Relaxed structures: NaN3

A uniaxial stress strained NaN3 along [11-20]. Positive strain is tensile. The atoms and the rest of the lattice relaxed, so that the only stress is the imposed one.

NaN3 (R-3m), relaxed in PBEsol (VASP):
{"group": "R-3m", "cell": {"a": 3.636, "c": 15.262}, "sites": [["N", "3a", 0, 0, 0], ["N", "6c", 0, 0, 0.0775], ["Na", "3b", 0, 0, 0.5]]}

NaN3 (R-3m), +2% uniaxial strain along [11-20], relaxed in PBEsol (VASP) (doubtful: the cells may differ in a second way, such as a distortion that only some of them made, so their differences needn't come from the stated change):
{"group": "C2/m", "cell": {"a": 6.183, "b": 3.709, "c": 5.279, "beta": 107.42}, "sites": [["N", "2a", 0, 0, 0], ["N", "4i", 0.0985, 0, 0.2296], ["Na", "2d", 0, 0.5, 0.5]]}

NaN3 (R-3m), +2% uniaxial strain along [11-20], relaxed in r2SCAN (VASP) (doubtful: the cells may differ in a second way, such as a distortion that only some of them made, so their differences needn't come from the stated change):
{"group": "C2/m", "cell": {"a": 6.05, "b": 3.666, "c": 5.156, "beta": 104.69}, "sites": [["N", "2a", 0, 0, 0], ["N", "4i", 0.1082, 0, 0.225], ["Na", "2d", 0, 0.5, 0.5]]}

NaN3 (R-3m), +3% uniaxial strain along [11-20], relaxed in PBEsol (VASP) (doubtful: the cells may differ in a second way, such as a distortion that only some of them made, so their differences needn't come from the stated change):
{"group": "C2/m", "cell": {"a": 6.157, "b": 3.746, "c": 5.253, "beta": 106.94}, "sites": [["N", "2d", 0, 0.5, 0.5], ["N", "4i", 0.0994, 0.5, 0.7296], ["Na", "2a", 0, 0, 0]]}

NaN3 (R-3m), +3% uniaxial strain along [11-20], relaxed in r2SCAN (VASP) (doubtful: the cells may differ in a second way, such as a distortion that only some of them made, so their differences needn't come from the stated change):
{"group": "C2/m", "cell": {"a": 6.036, "b": 3.702, "c": 5.145, "beta": 104.53}, "sites": [["N", "2d", 0, 0.5, 0.5], ["N", "4i", 0.1078, 0.5, 0.7254], ["Na", "2a", 0, 0, 0]]}

NaN3 (R-3m), +3% uniaxial strain along [11-20], other dimensions held, relaxed in PBEsol (VASP):
{"group": "C2/m", "cell": {"a": 6.298, "b": 3.746, "c": 5.504, "beta": 112.42}, "sites": [["N", "2a", 0, 0, 0], ["N", "4i", 0.0759, 0, 0.2326], ["Na", "2d", 0, 0.5, 0.5]]}

NaN3 (R-3m), +3% uniaxial strain along [11-20], other dimensions held, relaxed in r2SCAN (VASP):
{"group": "C2/m", "cell": {"a": 6.226, "b": 3.702, "c": 5.496, "beta": 112.18}, "sites": [["N", "2a", 0, 0, 0], ["N", "4i", 0.075, 0, 0.2318], ["Na", "2d", 0, 0.5, 0.5]]}
